Bi3Ta3Te4Se2 (P3m1)

This crystal was derived from Bi3Sb3Te4Se2 (P3m1; itself made from BiTe by substitution) by replacing Sb by Ta.

GPAW relaxed the cell in PBE+D3(BJ), with GPAW's PBE PAW data sets, plane waves to 550 eV, Gaussian smearing of 0.1 eV, D3(BJ) dispersion.

Computing times, on virtual CPUs of a shared server
Method | k-points | One run
PBE+D3(BJ) (GPAW) | 8×8×2 | 2.5 min on 4 CPUs
One run is the wall time to compute the 12-atom cell from scratch, at fixed geometry with those k-points, plus any analysis of its bands, orbitals and charges, which differs between methods.

An atom moved by 1.3 Å as the cell relaxed, so its bonds may not be those that it was built with. The cell's proportions changed by 36% as it relaxed. The density of states is a broadened average over interpolated bands, and can be 20% or more from the value at the Fermi level itself.

The crystal is trigonal (P3m1). Its primitive cell in extended XYZ format, in Å:
12
Lattice="4.5745 0 0 -2.2872 3.9616 0 0 0 18.0531" pbc="T T T"
Se 0 0 15.677
Se 0 2.641 11.972
Ta 0 0 12.874
Ta 0 2.641 14.622
Ta 2.287 1.321 11.22
Te 2.287 1.321 0.091
Te 0 2.641 7.188
Te 0 0 3.623
Te 2.287 1.321 14.008
Bi 2.287 1.321 5.561
Bi 0 2.641 1.71
Bi 0 0 9.771

Method | Formation energy (eV/atom) | Volume per atom (Å³) | Density of states within 0.4 eV of E_F (states/eV per atom)
PBE+D3(BJ) | −0.058 | 27.26 | 0.35

It has no band gap in PBE+D3(BJ), and the states at the Fermi level are mainly Ta d.